Monoclinic Re2W3S5Se5 from first principles

Re2W3S5Se5 was built from Ta2W3S5Se5 (Cm; itself made from WS2 by substitution) by replacing Ta by Re.

The geometry is from PBE+D3(BJ) (420 eV cutoff) under symmetry constraints. Single-point runs followed with r2SCAN+SOC.

Computing times, on virtual CPUs of a shared Intel Xeon (Granite Rapids) server
Method | k-points | One run
PBE+D3(BJ) | 9×9×2 | 3 min on 4 CPUs
r2SCAN+SOC | 9×9×2 | 13 min on 6 CPUs
One run is the wall time to compute the 15-atom cell from scratch, at fixed geometry with those k-points, plus any analysis of its bands, orbitals and charges, which differs between methods.

The density of states is a broadened average over interpolated bands, and can be 20% or more from the value at the Fermi level itself. The formation energy's elemental references include the S8 molecule.

The crystal is monoclinic (Cm). Its primitive cell in POSCAR format:
Re2W3S5Se5
1.0
6.3137 -1.5835 0.0259
6.3137 1.5835 0.0259
-4.3933 0 14.061
S Se Re W
5 5 2 3
Direct
0.9538 0.9538 0.1507
0.7856 0.7856 0.3143
0.5482 0.5482 0.345
0.1617 0.1617 0.5399
0.9848 0.9848 0.7222
0.1992 0.1992 0.1163
0.3824 0.3824 0.5143
0.7307 0.7307 0.753
0.5912 0.5912 0.9157
0.3414 0.3414 0.9539
0.194 0.194 0.3836
0.8059 0.8059 0.6163
0.6028 0.6028 0.2006
0.3965 0.3965 0.8008
0.0027 0.0027 0.0046

Formation energy (eV/atom): PBE+D3(BJ) gives −0.568
Volume per atom (Å³): PBE+D3(BJ) gives 18.77
Density of states within 0.4 eV of E_F (states/eV per atom): PBE+D3(BJ) gives 0.23, r2SCAN+SOC gives 0.18

It has no band gap in PBE+D3(BJ).